Relaxed structures: Sn3SiO8

Biaxial strain was applied to Sn3SiO8 in the (0001) plane. Positive strain is tensile. Indices refer to the conventional cell of the ordered crystal (R-3). On the cubic axes of the simpler crystal in which Si and Sn aren't told apart, (0001) is of the type {111}. The atoms and the rest of the lattice relaxed, so that the only stress is the imposed one.

Sn3SiO8 (R-3), +0.8% biaxial strain in the (0001) plane, relaxed in PBEsol (VASP):
{"group": "R-3", "cell": {"a": 6.963, "c": 8.782}, "sites": [["O", "6c", 0, 0, 0.1426], ["O", "18f", 0.0527, 0.2487, 0.6076], ["Si", "3b", 0, 0, 0.5], ["Sn", "9d", 0, 0.5, 0.5]]}

Sn3SiO8 (R-3), +1.6% biaxial strain in the (0001) plane, relaxed in PBEsol (VASP):
{"group": "R-3", "cell": {"a": 7.018, "c": 8.746}, "sites": [["O", "6c", 0, 0, 0.1433], ["O", "18f", 0.0526, 0.2486, 0.6075], ["Si", "3b", 0, 0, 0.5], ["Sn", "9d", 0, 0.5, 0.5]]}

Sn3SiO8 (R-3), +2.4% biaxial strain in the (0001) plane, relaxed in PBEsol (VASP):
{"group": "R-3", "cell": {"a": 7.073, "c": 8.711}, "sites": [["O", "6c", 0, 0, 0.1439], ["O", "18f", 0.0525, 0.2485, 0.6074], ["Si", "3b", 0, 0, 0.5], ["Sn", "9d", 0, 0.5, 0.5]]}

Sn3SiO8 (R-3), +2.4% biaxial strain in the (0001) plane, other dimensions held, relaxed in PBEsol (VASP):
{"group": "R-3", "cell": {"a": 7.073, "c": 8.818}, "sites": [["O", "6c", 0, 0, 0.1438], ["O", "18f", 0.0538, 0.2489, 0.6073], ["Si", "3b", 0, 0, 0.5], ["Sn", "9d", 0, 0.5, 0.5]]}
